Relaxed structures: TaMo

Shear strain was applied to TaMo between [001] and [110]. The strain is the decrease of the right angle between them, in hundredths of a radian. Only the atoms relaxed in the strained cells.

TaMo (Pm-3m), +1.8% shear strain between [001] and [110], relaxed in PBEsol (VASP):
{"group": "C2/m", "cell": {"a": 4.522, "b": 4.522, "c": 3.197, "beta": 91.03}, "sites": [["Mo", "2a", 0, 0, 0], ["Ta", "2d", 0, 0.5, 0.5]]}

TaMo (Pm-3m), +3.6% shear strain between [001] and [110], relaxed in PBEsol (VASP):
{"group": "C2/m", "cell": {"a": 4.522, "b": 4.522, "c": 3.198, "beta": 92.06}, "sites": [["Mo", "2a", 0, 0, 0], ["Ta", "2d", 0, 0.5, 0.5]]}

TaMo (Pm-3m), +5.4% shear strain between [001] and [110], relaxed in PBEsol (VASP):
{"group": "C2/m", "cell": {"a": 4.523, "b": 4.522, "c": 3.198, "beta": 93.09}, "sites": [["Mo", "2a", 0, 0, 0], ["Ta", "2d", 0, 0.5, 0.5]]}
